Relaxed structures: GaSe

In a sheet of GaSe, one Se atom in 18 was replaced by As, Br or Bi. All runs used one cell of 36 atoms, in which the atoms and the in-plane lattice relaxed.

As substituting for Se in a sheet of GaSe, 1 in 18, spin-polarized, relaxed in PBE:
36
Lattice="-9.9672 5.7545 0 0 -11.5091 0 0 0 17.7965" pbc="T T F"
Se -1.112 -9.588 6.504
Se -4.43 -7.673 6.482
Se -7.747 -5.757 6.504
Se -1.112 -5.758 6.504
Se -4.431 -3.842 6.504
Se -7.752 -1.918 6.46
Se -4.431 0.005 6.504
Se -7.747 1.92 6.504
Se -1.107 -1.918 6.587
Ga -6.652 -3.824 7.649
Ga -9.953 -1.918 7.649
Ga -6.652 -0.012 7.649
Ga -3.328 -9.582 7.662
Ga -6.634 -7.673 7.662
Ga -3.328 -5.764 7.662
Ga -9.953 -5.729 7.689
Ga -3.351 -1.918 7.689
Ga -9.953 1.893 7.689
Ga -3.325 -9.587 10.132
Ga -6.64 -7.673 10.132
Ga -3.325 -5.758 10.132
Ga -6.65 -3.827 10.111
Ga -9.956 -1.918 10.111
Ga -6.65 -0.009 10.111
Ga -0.012 -3.816 10.193
Ga -3.299 -1.918 10.193
Ga -0.012 -0.02 10.193
As -1.107 -1.918 11.246
Se -1.106 -9.562 11.274
Se -4.43 -7.673 11.295
Se -1.106 -5.783 11.274
Se -7.728 -5.739 11.274
Se -4.455 -3.849 11.274
Se -7.752 -1.918 11.286
Se -4.455 0.013 11.274
Se -7.728 1.903 11.274

Br substituting for Se in a sheet of GaSe, 1 in 18, spin-polarized, relaxed in PBE:
36
Lattice="-10.0075 5.7778 0 0 -11.5556 0 0 0 17.7965" pbc="T T F"
Se -1.121 -9.613 6.498
Se -4.448 -7.704 6.523
Se -7.765 -5.777 6.498
Se -1.121 -5.794 6.498
Se -4.458 -3.868 6.498
Se -7.784 -1.926 6.512
Se -1.112 -1.926 6.542
Se -4.458 0.016 6.498
Se -7.765 1.925 6.498
Ga -9.993 -5.752 7.613
Ga -3.365 -1.926 7.613
Ga -9.993 1.9 7.613
Ga -3.336 -5.777 7.667
Ga -6.673 -3.849 7.669
Ga -10.004 -1.926 7.669
Ga -6.673 -0.003 7.669
Ga -3.336 1.926 7.667
Ga -6.672 3.852 7.667
Ga -3.337 -9.628 10.145
Ga -6.669 -7.704 10.145
Ga -3.337 -5.78 10.145
Ga -9.9 -5.592 10.083
Ga -3.55 -1.926 10.083
Ga -9.9 1.74 10.083
Ga -6.675 -3.847 10.151
Ga -10.001 -1.926 10.151
Ga -6.675 -0.005 10.151
Br -1.112 -1.926 11.217
Se -1.115 -9.617 11.325
Se -4.448 -7.704 11.303
Se -7.771 -5.774 11.325
Se -1.115 -5.79 11.325
Se -4.457 -3.86 11.325
Se -7.784 -1.926 11.314
Se -4.457 0.009 11.325
Se -7.771 1.922 11.325

Bi substituting for Se in a sheet of GaSe, 1 in 18, relaxed in PBE:
36
Lattice="-9.9274 5.7316 0 0 -11.4631 0 0 0 17.7965" pbc="T T F"
Se -1.107 -9.555 6.479
Se -4.412 -7.642 6.486
Se -7.722 -5.736 6.479
Se -1.107 -5.729 6.479
Se -4.408 -3.823 6.479
Se -7.721 -1.911 6.454
Se -1.103 -1.911 6.488
Se -4.408 0.002 6.479
Se -7.722 1.915 6.479
Ga -6.621 -3.817 7.63
Ga -9.923 -1.911 7.63
Ga -6.621 -0.004 7.63
Ga 0.001 -11.461 7.659
Ga -3.309 -5.731 7.652
Ga 0.001 -3.823 7.659
Ga -3.311 -1.911 7.659
Ga -3.309 1.91 7.652
Ga -6.618 3.821 7.652
Ga -3.31 -5.733 10.121
Ga -6.623 -3.813 10.097
Ga -0.013 -3.798 10.131
Ga -9.918 -1.911 10.097
Ga -3.283 -1.911 10.131
Ga -6.623 -0.008 10.097
Ga -0.013 -0.023 10.131
Ga -3.31 1.912 10.121
Ga -6.616 3.821 10.121
Se -1.101 -9.533 11.287
Se -4.412 -7.642 11.292
Se -1.101 -5.751 11.287
Se -7.705 -5.719 11.287
Se -4.431 -3.829 11.287
Se -7.721 -1.911 11.283
Se -4.431 0.008 11.287
Se -7.705 1.898 11.287
Bi -1.103 -1.911 11.867
